Relaxed structures: BAlAsSb

In BAlAsSb at 4 GPa, every As atom was replaced by N or P. Each began in the structure of BAlAsSb, and the atoms and the lattice relaxed at 4 GPa within its symmetry.

BAlNSb (P3m1), at 4 GPa, relaxed in PBEsol (VASP):
{"group": "P3m1", "cell": {"a": 3.226, "c": 24.931}, "sites": [["Al", "1a", 0, 0, 0.0246], ["Al", "1a", 0, 0, 0.7105], ["Al", "1b", "1/3", "2/3", 0.6122], ["Al", "1b", "1/3", "2/3", 0.8088], ["B", "1a", 0, 0, 0.2669], ["B", "1a", 0, 0, 0.5279], ["B", "1b", "1/3", "2/3", 0.1891], ["B", "1b", "1/3", "2/3", 0.3974], ["N", "1a", 0, 0, 0.5899], ["N", "1a", 0, 0, 0.7854], ["N", "1b", "1/3", "2/3", 0.2502], ["N", "1b", "1/3", "2/3", 0.6873], ["Sb", "1a", 0, 0, 0.1399], ["Sb", "1a", 0, 0, 0.358], ["Sb", "1b", "1/3", "2/3", 0.4845], ["Sb", "1b", "1/3", "2/3", 0.9172]]}

BAlPSb (P3m1), at 4 GPa, relaxed in PBEsol (VASP):
{"group": "P3m1", "cell": {"a": 3.685, "c": 25.102}, "sites": [["Al", "1a", 0, 0, 0.0206], ["Al", "1a", 0, 0, 0.7361], ["Al", "1b", "1/3", "2/3", 0.609], ["Al", "1b", "1/3", "2/3", 0.863], ["B", "1a", 0, 0, 0.2553], ["B", "1a", 0, 0, 0.4957], ["B", "1b", "1/3", "2/3", 0.1551], ["B", "1b", "1/3", "2/3", 0.3751], ["P", "1a", 0, 0, 0.574], ["P", "1a", 0, 0, 0.8292], ["P", "1b", "1/3", "2/3", 0.2331], ["P", "1b", "1/3", "2/3", 0.702], ["Sb", "1a", 0, 0, 0.1248], ["Sb", "1a", 0, 0, 0.3455], ["Sb", "1b", "1/3", "2/3", 0.4648], ["Sb", "1b", "1/3", "2/3", 0.9665]]}
